Crystal record: CaPd2GeSi (I4mm)

This crystal was built from CaAg2GeSi (I4mm) by replacing Ag by Pd.

How was it computed?
Our DFT code relaxed the cell in r2SCAN, with our DFT code's soft PAW datasets, plane waves to 500 eV, Gaussian smearing of 0.1 eV. A copy was also relaxed with PBEsol (our DFT code).

Computing times, on virtual CPUs of a shared AMD EPYC server
Method | k-points | One run
r2SCAN (our DFT code) | 9×9×9 | 68 s on 1 CPU
PBEsol (our DFT code) | 9×9×9 | 30 s on 1 CPU
r2SCAN+D3(BJ)-ATM (our DFT code) | 9×9×9 | 33 s on 1 CPU
OFR2 (VASP) | 9×9×9 | not given
HSE06 (our DFT code) | 7×7×7 | 73 s on 4 CPUs
HSE12+SOC (our DFT code) | 7×7×7 | 2.8 min on 12 CPUs
One run is the wall time to compute the 5-atom cell from scratch, at fixed geometry with those k-points, plus any analysis of its bands, orbitals and charges, which differs between methods.

The plasma energy is the unscreened one, from the bands' slopes on the Fermi surface, which was sampled on a fine grid of its own, and not on the k-mesh. It is not the plasmon's energy, which is shifted by transitions between bands. Among metals that have been measured, Drude fits to optical data mostly come within 10% of such values for simple and noble metals. They are up to about 40% lower for transition metals and their compounds, and lower still for strongly correlated ones. The mean over directions is a root mean square. The resistivity is only the part that phonons cause in a perfect, ordered crystal, by the Boltzmann equation with harmonic phonons and no thermal expansion. In tests, half of 74 compounds measured 1.1 to 2 times r2SCAN's value, or 1.2 to 2.1 times PBEsol's, in part from their defects. A quarter measured more, carbides often several times as much, and a few about a third less than was computed. The mean over directions is the inverse of the mean conductivity, and is near a polycrystal's value.

Where are the atoms?
The crystal is tetragonal (I4mm). Its primitive cell in extended XYZ format, in Å:
5
Lattice="0 -4.2322 0 -4.2322 0 0 2.1161 -2.1161 -5.0224" pbc="T T T"
Si 0 -4.232 -3.764
Ca 0 -4.232 -0.01
Ge -2.116 -2.116 -1.182
Pd -2.116 -4.232 -2.571
Pd 0 -2.116 -2.571

What is known of its stability?
At 0 K, r2SCAN finds no imaginary vibration in a supercell of 135 atoms.

What does the calculation predict?
Property | Method and value
Formation energy (eV/atom) | r2SCAN gives −0.779, PBEsol gives −0.798
Volume per atom (Å³) | r2SCAN gives 17.99, PBEsol gives 17.66
Resistivity from phonons at 300 K (mean over directions), in μΩ cm | r2SCAN gives 20.7, PBEsol gives 20.8
Drude plasma energy (mean over directions), in eV | r2SCAN gives 5.38, PBEsol gives 5.21

It has no band gap in r2SCAN. It has none in HSE06 or HSE12+SOC either. BLYP in the program VASP disagrees on the volume per atom, giving 19.60 Å³.